Relaxed structures: WMoO6

In a sheet of WMoO6, every W atom was replaced by Cr or Te. Each began in the structure of WMoO6, and the atoms and the in-plane lattice relaxed within its symmetry.

A sheet of CrMoO6, relaxed in PBEsol (doubtful):
8
Lattice="3.532 0 0 0 3.9567 0 0 0 19.2855" pbc="T T F"
O 1.766 1.139 6.726
Cr 1.766 1.394 8.264
O 1.766 2.97 8.435
O 0 0.999 8.718
O 1.766 0.999 10.434
O 0 2.867 10.876
Mo 0 0.646 11.045
O 0 0.861 12.706

A sheet of TeMoO6, held on the lattice of WMoO6, relaxed in PBEsol:
8
Lattice="3.7025 0 0 0 3.8063 0 0 0 19.39" pbc="T T F"
O 1.851 1.006 6.398
Te 1.851 1.013 8.167
O 1.851 2.909 8.63
O 0 0.993 8.875
O 1.851 0.987 10.57
O 0 2.825 10.972
Mo 0 0.765 11.157
O 0 0.925 12.824
